Relaxed structures: NaLi2F3

In NaLi2F3, every Na atom was replaced by Cu, Ag or Au. Each began in the structure of NaLi2F3, and the atoms and the lattice relaxed within its symmetry.

AgLi2F3 (I4/mmm), held on the lattice of NaLi2F3, relaxed in PBE (VASP):
{"group": "I4/mmm", "cell": {"a": 3.096, "c": 12.757}, "sites": [["Ag", "2a", 0, 0, 0], ["F", "2b", 0, 0, 0.5], ["F", "4e", 0, 0, 0.1839], ["Li", "4e", 0, 0, 0.3267]]}
